Relaxed structures: IrPt5

In IrPt5 at 16 GPa, every Ir atom was replaced by Co, Ru or Au. Each began in the structure of IrPt5, and the atoms and the lattice relaxed at 16 GPa within its symmetry.

IrPt5 (C2/m), at 16 GPa, relaxed in MS1 (VASP):
{"group": "C2/m", "cell": {"a": 8.953, "b": 2.708, "c": 7.649, "beta": 115.19}, "sites": [["Ir", "2a", 0, 0, 0], ["Pt", "2c", 0, 0, 0.5], ["Pt", "4i", 0.1642, 0.5, 0.8361], ["Pt", "4i", 0.1674, 0.5, 0.3296]]}

CoPt5 (C2/m), at 16 GPa, spin-polarized, relaxed in r2SCAN (our DFT code):
{"group": "C2/m", "cell": {"a": 8.971, "b": 2.698, "c": 7.646, "beta": 115.13}, "sites": [["Co", "2a", 0, 0, 0], ["Pt", "2c", 0, 0, 0.5], ["Pt", "4i", 0.1634, 0.5, 0.8399], ["Pt", "4i", 0.1641, 0.5, 0.3219]]}

CoPt5 (C2/m), at 16 GPa, spin-polarized, relaxed in PBEsol (our DFT code):
{"group": "C2/m", "cell": {"a": 8.914, "b": 2.685, "c": 7.584, "beta": 115.07}, "sites": [["Co", "2a", 0, 0, 0], ["Pt", "2c", 0, 0, 0.5], ["Pt", "4i", 0.1626, 0.5, 0.8404], ["Pt", "4i", 0.1646, 0.5, 0.3219]]}

CoPt5 (C2/m), at 16 GPa, spin-polarized, relaxed in HSE06 (our DFT code):
{"group": "C2/m", "cell": {"a": 9.036, "b": 2.679, "c": 7.728, "beta": 115.88}, "sites": [["Co", "2a", 0, 0, 0], ["Pt", "2c", 0, 0, 0.5], ["Pt", "4i", 0.1618, 0.5, 0.8379], ["Pt", "4i", 0.165, 0.5, 0.3231]]}

RuPt5 (C2/m), at 16 GPa, relaxed in r2SCAN (our DFT code):
{"group": "C2/m", "cell": {"a": 9.006, "b": 2.721, "c": 7.716, "beta": 115.21}, "sites": [["Pt", "2c", 0, 0, 0.5], ["Pt", "4i", 0.1645, 0.5, 0.8381], ["Pt", "4i", 0.166, 0.5, 0.3266], ["Ru", "2a", 0, 0, 0]]}

RuPt5 (C2/m), at 16 GPa, relaxed in PBEsol (our DFT code):
{"group": "C2/m", "cell": {"a": 8.966, "b": 2.709, "c": 7.673, "beta": 115.2}, "sites": [["Pt", "2c", 0, 0, 0.5], ["Pt", "4i", 0.1647, 0.5, 0.8379], ["Pt", "4i", 0.166, 0.5, 0.327], ["Ru", "2a", 0, 0, 0]]}

RuPt5 (C2/m), at 16 GPa, relaxed in HSE06 (our DFT code):
{"group": "C2/m", "cell": {"a": 8.967, "b": 2.701, "c": 7.731, "beta": 115.34}, "sites": [["Pt", "2c", 0, 0, 0.5], ["Pt", "4i", 0.163, 0.5, 0.8389], ["Pt", "4i", 0.1673, 0.5, 0.3259], ["Ru", "2a", 0, 0, 0]]}

AuPt5 (C2/m), at 16 GPa, relaxed in r2SCAN (our DFT code):
{"group": "C2/m", "cell": {"a": 9.158, "b": 2.739, "c": 7.815, "beta": 115.18}, "sites": [["Au", "2a", 0, 0, 0], ["Pt", "2c", 0, 0, 0.5], ["Pt", "4i", 0.1655, 0.5, 0.3364], ["Pt", "4i", 0.1685, 0.5, 0.8304]]}

AuPt5 (C2/m), at 16 GPa, relaxed in MS1 (VASP):
{"group": "C2/m", "cell": {"a": 9.063, "b": 2.717, "c": 7.732, "beta": 115.12}, "sites": [["Au", "2a", 0, 0, 0], ["Pt", "2c", 0, 0, 0.5], ["Pt", "4i", 0.1657, 0.5, 0.3365], ["Pt", "4i", 0.1684, 0.5, 0.8304]]}

AuPt5 (C2/m), at 16 GPa, relaxed in HSE06 (our DFT code):
{"group": "C2/m", "cell": {"a": 9.139, "b": 2.716, "c": 7.85, "beta": 115.39}, "sites": [["Au", "2a", 0, 0, 0], ["Pt", "2c", 0, 0, 0.5], ["Pt", "4i", 0.1644, 0.5, 0.3365], ["Pt", "4i", 0.1686, 0.5, 0.8299]]}
